Relaxed structures: PbZnS2

Biaxial strain was applied to PbZnS2 in the (0001) plane. Positive strain is tensile. Indices refer to the conventional cell of the ordered crystal (R-3m). The atoms and the rest of the lattice relaxed, so that the only stress is the imposed one.

PbZnS2 (R-3m), -1.5% biaxial strain in the (0001) plane, relaxed in rev-vdW-DF2 (VASP):
{"group": "R-3m", "cell": {"a": 3.866, "c": 46.65}, "sites": [["Pb", "6c", 0, 0, 0.3963], ["S", "6c", 0, 0, 0.1325], ["S", "6c", 0, 0, 0.3021], ["Zn", "6c", 0, 0, 0.1883]]}

PbZnS2 (R-3m), -3% biaxial strain in the (0001) plane, relaxed in rev-vdW-DF2 (VASP):
{"group": "R-3m", "cell": {"a": 3.807, "c": 47.352}, "sites": [["Pb", "6c", 0, 0, 0.1039], ["S", "6c", 0, 0, 0.1976], ["S", "6c", 0, 0, 0.3677], ["Zn", "6c", 0, 0, 0.3124]]}

PbZnS2 (R-3m), -4.5% biaxial strain in the (0001) plane, relaxed in rev-vdW-DF2 (VASP):
{"group": "R-3m", "cell": {"a": 3.749, "c": 47.989}, "sites": [["Pb", "6c", 0, 0, 0.396], ["S", "6c", 0, 0, 0.1321], ["S", "6c", 0, 0, 0.3027], ["Zn", "6c", 0, 0, 0.1868]]}

PbZnS2 (R-3m), -4.5% biaxial strain in the (0001) plane, other dimensions held, relaxed in rev-vdW-DF2 (VASP):
{"group": "R-3m", "cell": {"a": 3.749, "c": 45.831}, "sites": [["Pb", "6c", 0, 0, 0.3967], ["S", "6c", 0, 0, 0.1306], ["S", "6c", 0, 0, 0.3034], ["Zn", "6c", 0, 0, 0.1875]]}
